Magnetic moments of HgMnF5 (P21/c)

The starting structure is that of CuZnF5 (P21/c), with Zn replaced by Mn, and Cu replaced by Hg.

VASP relaxed the atoms and the lattice in PBE+U, with PBE PAW potentials (F, Mn_pv, Hg), a 520 eV cutoff, Gaussian smearing of 0.05 eV, U = 3.9 eV on Mn d and 5×2×3 k-points along the computed cell's own vectors. r2SCAN was run once at that geometry, with no U, from the same starting spins. The spins are collinear and spin–orbit coupling is left out, so no moment has an orbital part. An atom's moment is the part within a sphere round it, so the atoms' moments needn't add up to the cell's. In a test, such moments on V to Ni lay typically 0.2 to 0.4 μB from measured ordered moments. In a test, a search of spin orders like the one below ended with antiparallel spins for three in four known antiferromagnets, and with parallel ones for seven in eight ferromagnets.

Computing times, on virtual CPUs of a shared server
Method | k-points | Work | Runs | Total CPU time
PBE+U (VASP) | 5×2×3 | 1 cell of 28 atoms, relaxed | 4 | 4.3 h
r2SCAN (VASP) | 5×2×3 | 1 cell of 28 atoms, fixed geometry | 1 | 2.8 h
A total includes any relaxation, mostly from another method's geometry, and further runs for band edges, spin states, other properties or references, whose cells and meshes can differ.

The atoms moved far, or the cell changed much in shape, as it relaxed. So its bonds may not be those of the starting structure. The PBE+U formation energy is against the pure elements, each relaxed by the same method but with no U on Mn. It includes the fitted corrections of Wang et al. (2021) that the Materials Project uses: −0.462 eV for each F and −1.668 eV for each Mn. In a test on known compounds, such values lay typically 0.05 eV per atom from measured enthalpies, and over 0.18 in one case of ten. It doesn't show whether the crystal is stable against other compounds.

The crystal is monoclinic (P21/c). Its 28-atom cell in extended XYZ format, in Å:
28
Lattice="5.1741 0 0.3626 0 10.2685 0 -1.9688 0 7.9728" pbc="T T T"
F 1.582 9.328 3.067
F 2.607 4.193 1.282
F 1.623 0.941 5.269
F 0.598 6.075 7.053
F 0.861 6.165 4.003
F 3.329 1.031 0.346
F 2.344 4.103 4.333
F -0.123 9.238 7.989
F 0.23 4.131 2.433
F 3.96 9.266 1.916
F 2.976 6.137 5.903
F -0.755 1.003 6.419
F 0.99 1.276 1.666
F 3.2 6.41 2.683
F 2.215 8.993 6.669
F 0.006 3.859 5.653
F 0.674 6.761 1.357
F 3.515 1.627 2.992
F 2.531 3.507 6.978
F -0.31 8.642 5.344
Mn 2.446 0.136 1.833
Mn 1.744 5.27 2.516
Mn 0.759 10.132 6.503
Mn 1.461 4.998 5.819
Hg -0.472 7.966 3.233
Hg 4.662 2.832 1.116
Hg 3.678 2.303 5.102
Hg -1.457 7.437 7.22

Spin moments in μB, in the same order of atoms:
PBE+U: 0.00 0.00 0.00 0.00 0.01 0.01 0.01 0.01 −0.01 −0.01 −0.01 −0.01 0.00 0.00 0.00 0.00 0.03 0.03 0.03 0.03 3.84 3.84 3.84 3.84 0.01 0.01 0.01 0.01
r2SCAN: 0.02 0.02 0.02 0.02 0.03 0.03 0.03 0.03 0.00 0.00 0.00 0.00 0.02 0.02 0.02 0.02 0.04 0.04 0.04 0.04 3.75 3.75 3.75 3.75 0.02 0.02 0.02 0.02

Net spin moment of the 28-atom cell: PBE+U gives 16.00 μB, r2SCAN gives 16.00 μB
Formation energy: PBE+U gives −2.285 eV/atom
Volume: PBE+U gives 15.39 Å³ per atom

In PBE+U the state given has parallel spins, and a gap at the computed k-points. Its spins started with sizes of 5 μB on Mn. The crystal was first relaxed from a start with parallel spins, and two other patterns of signs were then tried at that geometry. The first state is the one given. The nearest other had antiparallel spins that cancel, and lay within 1 meV per atom of Mn of it, above or below. So small a difference leaves the true order open. The relaxation kept the symmetry of the atoms and their starting spins. Any distortions of under 0.02 Å were then averaged out.